Relaxed structures: KH

In KH, a fraction x of the K atoms was replaced by Cs. Every composition used one cell of 8 atoms with 4 of these sites, and the atoms and the lattice relaxed.

KH (Fm-3m), relaxed in LDA (Quantum ESPRESSO):
{"group": "Fm-3m", "cell": {"a": 5.441}, "sites": [["H", "4b", 0, 0, 0.5], ["K", "4a", 0, 0, 0]]}

KH (Fm-3m), relaxed in r2SCAN+D3(BJ) (VASP):
{"group": "Fm-3m", "cell": {"a": 5.604}, "sites": [["H", "4b", 0, 0, 0.5], ["K", "4a", 0, 0, 0]]}

CsK3H4 (Pm-3m), relaxed in PBEsol (VASP):
{"group": "Pm-3m", "cell": {"a": 5.837}, "sites": [["Cs", "1a", 0, 0, 0], ["H", "1b", 0.5, 0.5, 0.5], ["H", "3d", 0, 0, 0.5], ["K", "3c", 0, 0.5, 0.5]]}

CsK3H4 (Pm-3m), relaxed in LDA (Quantum ESPRESSO):
{"group": "Pm-3m", "cell": {"a": 5.677}, "sites": [["Cs", "1a", 0, 0, 0], ["H", "1b", 0.5, 0.5, 0.5], ["H", "3d", 0, 0, 0.5], ["K", "3c", 0, 0.5, 0.5]]}

CsK3H4 (Pm-3m), relaxed in r2SCAN+D3(BJ) (VASP):
{"group": "Pm-3m", "cell": {"a": 5.859}, "sites": [["Cs", "1a", 0, 0, 0], ["H", "1b", 0.5, 0.5, 0.5], ["H", "3d", 0, 0, 0.5], ["K", "3c", 0, 0.5, 0.5]]}

CsKH2 (P4/mmm), relaxed in PBEsol (VASP):
{"group": "P4/mmm", "cell": {"a": 4.241, "c": 6.039}, "sites": [["Cs", "1a", 0, 0, 0], ["H", "1b", 0, 0, 0.5], ["H", "1c", 0.5, 0.5, 0], ["K", "1d", 0.5, 0.5, 0.5]]}

CsKH2 (P4/mmm), relaxed in LDA (Quantum ESPRESSO):
{"group": "P4/mmm", "cell": {"a": 4.124, "c": 5.886}, "sites": [["Cs", "1a", 0, 0, 0], ["H", "1b", 0, 0, 0.5], ["H", "1c", 0.5, 0.5, 0], ["K", "1d", 0.5, 0.5, 0.5]]}

Cs3KH4 (Pm-3m), relaxed in LDA (Quantum ESPRESSO):
{"group": "Pm-3m", "cell": {"a": 5.982}, "sites": [["Cs", "3d", 0, 0, 0.5], ["H", "1a", 0, 0, 0], ["H", "3c", 0, 0.5, 0.5], ["K", "1b", 0.5, 0.5, 0.5]]}

CsH (Fm-3m), relaxed in LDA (Quantum ESPRESSO):
{"group": "Fm-3m", "cell": {"a": 6.084}, "sites": [["Cs", "4a", 0, 0, 0], ["H", "4b", 0, 0, 0.5]]}

CsH (Fm-3m), relaxed in r2SCAN+D3(BJ) (VASP):
{"group": "Fm-3m", "cell": {"a": 6.334}, "sites": [["Cs", "4a", 0, 0, 0], ["H", "4b", 0, 0, 0.5]]}
